Relaxed structures: FeCo2In

Biaxial strain was applied to FeCo2In in the (001) plane. Positive strain is tensile. The atoms and the rest of the lattice relaxed, so that the only stress is the imposed one.

FeCo2In (Fm-3m), -1.5% biaxial strain in the (001) plane, spin-polarized, relaxed in PBEsol (VASP):
{"group": "I4/mmm", "cell": {"a": 4.097, "c": 6.012}, "sites": [["Co", "4d", 0, 0.5, 0.25], ["Fe", "2a", 0, 0, 0], ["In", "2b", 0, 0, 0.5]]}

FeCo2In (Fm-3m), +1.5% biaxial strain in the (001) plane, spin-polarized, relaxed in PBEsol (VASP):
{"group": "I4/mmm", "cell": {"a": 4.222, "c": 5.771}, "sites": [["Co", "4d", 0, 0.5, 0.25], ["Fe", "2a", 0, 0, 0], ["In", "2b", 0, 0, 0.5]]}

FeCo2In (Fm-3m), +3% biaxial strain in the (001) plane, spin-polarized, relaxed in PBEsol (VASP):
{"group": "I4/mmm", "cell": {"a": 4.284, "c": 5.671}, "sites": [["Co", "4d", 0, 0.5, 0.25], ["Fe", "2a", 0, 0, 0], ["In", "2b", 0, 0, 0.5]]}

FeCo2In (Fm-3m), +3% biaxial strain in the (001) plane, other dimensions held, spin-polarized, relaxed in PBEsol (VASP):
{"group": "I4/mmm", "cell": {"a": 4.284, "c": 5.883}, "sites": [["Co", "4d", 0, 0.5, 0.25], ["Fe", "2a", 0, 0, 0], ["In", "2b", 0, 0, 0.5]]}
